Monoclinic PbZnCd2Se2Te2 from first principles

PbZnCd2Se2Te2 was modelled from PbCd3Se2Te2 (Cm; itself made from CdSe by substitution) by replacing 33.3% of the Cd by Zn in an ordered pattern.

PBEsol: plane-wave DFT (our DFT code), gave the structure
HSE06: hybrid DFT (our DFT code), relaxed for itself
PET-OMAD-S: machine-learned potential, relaxed for itself
OFR2: meta-GGA DFT (VASP), relaxed for itself

Computing times, on virtual CPUs of a shared AMD EPYC server
Method | k-points | One run
PBEsol (our DFT code) | 6×4×6 | 80 s on 1 CPU
OFR2 (VASP) | 6×4×6 | not given
r2SCAN (our DFT code) | 6×4×6 | 72 s on 1 CPU
HISS (our DFT code) | 4×3×4 | 1.7 min on 2 CPUs
HSE06 (our DFT code) | 4×3×4 | 94 s on 2 CPUs
HSE06 (VASP) | 4×2×4 | not given
PET-OMAD-S | n/a | under 1 s on 1 CPU
One run is the wall time to compute the 8-atom cell from scratch, at fixed geometry with those k-points, plus any analysis of its bands, orbitals and charges, which differs between methods. Semilocal runs correct the energies, forces and stresses of HISS (our DFT code) and HSE06 (our DFT code) for a coarse k-mesh, and a single run's time leaves them out.

Spin-orbit coupling is left out of the properties listed below, though the crystal holds Pb and Te. OFR2 is an orbital-free form of r2SCAN, made for metals, which takes the density's Laplacian in place of the kinetic energy density. OFR2 typically makes a semiconductor's gap 1.0 eV too narrow. The HSE06 k-mesh is coarse, which can put its gap about 0.05 eV off.

The crystal is monoclinic (Cm). Its primitive cell in extended XYZ format, in Å:
8
Lattice="0 4.2898 0 -2.878 0 6.8677 7.88 -2.1449 0.7171" pbc="T T T"
Se 5.82 2.145 2.161
Se 0.545 0 6.69
Zn 3.665 2.145 1.034
Cd 2.203 0 4.608
Cd 7.258 0 1.692
Te 1.65 2.145 2.815
Te 4.755 0 5.778
Pb -1.208 0 4.217

Zn has 3 Se at 2.43 to 2.48 and 1 Te at 2.69 Å.

At 0 K, PBEsol finds a vibration that is very soft or unstable. Its PBEsol energy of mixing from PbCd3Se2Te2 and PbZn3Se2Te2 in the Cm structure is −9 meV/atom.

Property | Method and value
Band gap (eV) | PBEsol gives 0.89, HSE06 gives 1.63, OFR2 gives 1.11
Formation energy (eV/atom) | PBEsol gives −0.396, HSE06 gives −0.577, PET-OMAD-S gives −0.398, OFR2 gives −0.491
Volume per atom (Å³) | PBEsol gives 30.13, HSE06 gives 31.48, PET-OMAD-S gives 30.27, OFR2 gives 30.15
Bulk modulus (GPa) | PBEsol gives 37, PET-OMAD-S gives 35
Harmonic-mean electron mass (m_e) | PBEsol gives 0.193, HSE06 gives 0.225
Harmonic-mean hole mass (m_e) | PBEsol gives 0.44, HSE06 gives 0.49

In PBEsol the gap is indirect; the valence edge is mainly Se p and Te p.